Relaxed structures: Co8GeSi7

In Co8GeSi7, one Co atom in 16 (site 4 of 4) was replaced by Ni or Au. All runs used one cell of 32 atoms, in which the atoms and the lattice relaxed.

Ni substituting for Co (site 4 of 4) in Co8GeSi7 (R3), 1 in 16, relaxed in PBEsol (VASP):
{"group": "R3", "cell": {"a": 6.233, "c": 30.666}, "sites": [["Co", "3a", 0, 0, 0.0365], ["Co", "3a", 0, 0, 0.2871], ["Co", "3a", 0, 0, 0.7868], ["Co", "9b", 0.0182, 0.7598, 0.9045], ["Co", "9b", 0.023, 0.7634, 0.4047], ["Co", "9b", 0.0287, 0.7609, 0.6539], ["Co", "9b", 0.031, 0.7615, 0.1539], ["Ge", "3a", 0, 0, 0.2107], ["Ge", "3a", 0, 0, 0.7106], ["Ni", "3a", 0, 0, 0.5369], ["Si", "3a", 0, 0, 0.4605], ["Si", "3a", 0, 0, 0.9609], ["Si", "9b", 0.1023, 0.3933, 0.2643], ["Si", "9b", 0.1057, 0.3969, 0.7633], ["Si", "9b", 0.1067, 0.3963, 0.0131], ["Si", "9b", 0.1072, 0.3997, 0.5122]]}

Au substituting for Co (site 4 of 4) in Co8GeSi7 (R3), 1 in 16, relaxed in PBEsol (VASP):
{"group": "R3", "cell": {"a": 6.273, "c": 31.037}, "sites": [["Au", "3a", 0, 0, 0.5377], ["Co", "3a", 0, 0, 0.0366], ["Co", "3a", 0, 0, 0.2877], ["Co", "3a", 0, 0, 0.786], ["Co", "9b", 0.02, 0.7628, 0.9051], ["Co", "9b", 0.0234, 0.7618, 0.4038], ["Co", "9b", 0.0297, 0.7602, 0.6544], ["Co", "9b", 0.0347, 0.7641, 0.1525], ["Ge", "3a", 0, 0, 0.2104], ["Ge", "3a", 0, 0, 0.7102], ["Si", "3a", 0, 0, 0.4567], ["Si", "3a", 0, 0, 0.9616], ["Si", "9b", 0.0895, 0.3828, 0.2676], ["Si", "9b", 0.1059, 0.397, 0.7627], ["Si", "9b", 0.1062, 0.3957, 0.0137], ["Si", "9b", 0.1115, 0.4174, 0.5112]]}
